Relaxed structures: Ga2SeS

In a sheet of Ga2SeS, a fraction x of the Se atoms was replaced by Te. Every composition used one cell of 8 atoms with 2 of these sites, and the atoms and the in-plane lattice relaxed.

A sheet of Ga2SeS, relaxed in PBEsol (GPAW):
8
Lattice="3.67 0 0 0 6.3482 0 0 0 17.851" pbc="T T F"
Se 0 2.149 6.483
S 1.835 5.323 6.637
Ga 1.835 1.068 7.704
Ga 0 4.289 7.703
Ga 1.835 1.068 10.147
Ga 0 4.289 10.148
S 1.835 5.323 11.214
Se 0 2.149 11.368

A sheet of Ga4TeSeS2, relaxed in r2SCAN (VASP):
8
Lattice="3.7671 0 0 0 6.4842 0 0 0 17.9717" pbc="T T F"
Te 0 2.185 6.389
S 1.884 5.434 6.801
Ga 1.884 1.048 7.797
Ga 0 4.411 7.796
Ga 1.884 1.09 10.234
Ga 0 4.398 10.239
S 1.884 5.443 11.244
Se 0 2.2 11.388

A sheet of Ga2TeS, relaxed in r2SCAN (VASP):
8
Lattice="3.8562 0 0 0 6.6099 0 0 0 18.0458" pbc="T T F"
Te 0 2.235 6.457
S 1.928 5.543 6.823
Ga 1.928 1.055 7.808
Ga 0 4.526 7.802
Ga 1.928 1.055 10.238
Ga 0 4.526 10.244
S 1.928 5.543 11.222
Te 0 2.235 11.589

A sheet of Ga2TeS, relaxed in PBEsol (GPAW):
8
Lattice="3.834 0 0 0 6.5793 0 0 0 18.0458" pbc="T T F"
Te 0 2.226 6.444
S 1.917 5.514 6.781
Ga 1.917 1.052 7.806
Ga 0 4.504 7.799
Ga 1.917 1.052 10.24
Ga 0 4.504 10.247
S 1.917 5.514 11.265
Te 0 2.226 11.602
